Relaxed structures: Sn2SiGeC4

One point defect at a time was put into Sn2SiGeC4: Si-on-Ge antisite; Ge-on-Si antisite; Sn-on-Si antisite. The perfect cell has 32 atoms. Its lattice was held, and the atoms relaxed.

Sn2SiGeC4 (P-4m2), relaxed in PBEsol (GPAW):
{"group": "P-4m2", "cell": {"a": 3.347, "c": 9.541}, "sites": [["C", "2g", 0, 0.5, 0.1156], ["C", "2g", 0, 0.5, 0.6031], ["Ge", "1a", 0, 0, 0], ["Si", "1d", 0, 0, 0.5], ["Sn", "2f", 0.5, 0.5, 0.2555]]}

A neutral Si-on-Ge antisite in Sn2SiGeC4 (P-4m2), 32-atom cell, relaxed in PBEsol (GPAW):
{"group": "I-4m2", "cell": {"a": 6.694, "c": 19.082}, "sites": [["C", "8i", 0, 0.2412, 0.0553], ["C", "8i", 0, 0.2495, 0.8014], ["C", "8i", 0, 0.2498, 0.5579], ["C", "8i", 0, 0.2513, 0.3025], ["Ge", "2b", 0, 0, 0.5], ["Ge", "4f", 0, 0.5, 0.5003], ["Si", "2a", 0, 0, 0], ["Si", "2c", 0, 0.5, 0.25], ["Si", "2d", 0, 0.5, 0.75], ["Si", "4e", 0, 0, 0.2507], ["Sn", "16j", 0.2483, 0.2487, 0.1271]]}

A neutral Ge-on-Si antisite in Sn2SiGeC4 (P-4m2), 32-atom cell, relaxed in PBEsol (GPAW):
{"group": "I-4m2", "cell": {"a": 6.694, "c": 19.082}, "sites": [["C", "8i", 0, 0.2486, 0.3069], ["C", "8i", 0, 0.2501, 0.5515], ["C", "8i", 0, 0.2506, 0.808], ["C", "8i", 0, 0.2587, 0.0541], ["Ge", "2a", 0, 0, 0], ["Ge", "2c", 0, 0.5, 0.25], ["Ge", "2d", 0, 0.5, 0.75], ["Ge", "4e", 0, 0, 0.2491], ["Si", "2b", 0, 0, 0.5], ["Si", "4f", 0, 0.5, 0.0003], ["Sn", "16j", 0.2484, 0.2486, 0.6229]]}

A neutral Sn-on-Si antisite in Sn2SiGeC4 (P-4m2), 32-atom cell, relaxed in PBEsol (GPAW):
{"group": "I-4m2", "cell": {"a": 6.694, "c": 19.082}, "sites": [["C", "8i", 0, 0.2459, 0.3052], ["C", "8i", 0, 0.2504, 0.5512], ["C", "8i", 0, 0.2518, 0.8086], ["C", "8i", 0, 0.2721, 0.0585], ["Ge", "2c", 0, 0.5, 0.25], ["Ge", "2d", 0, 0.5, 0.75], ["Ge", "4e", 0, 0, 0.2475], ["Si", "2b", 0, 0, 0.5], ["Si", "4f", 0, 0.5, 0.0015], ["Sn", "2a", 0, 0, 0], ["Sn", "16j", 0.2454, 0.246, 0.6241]]}
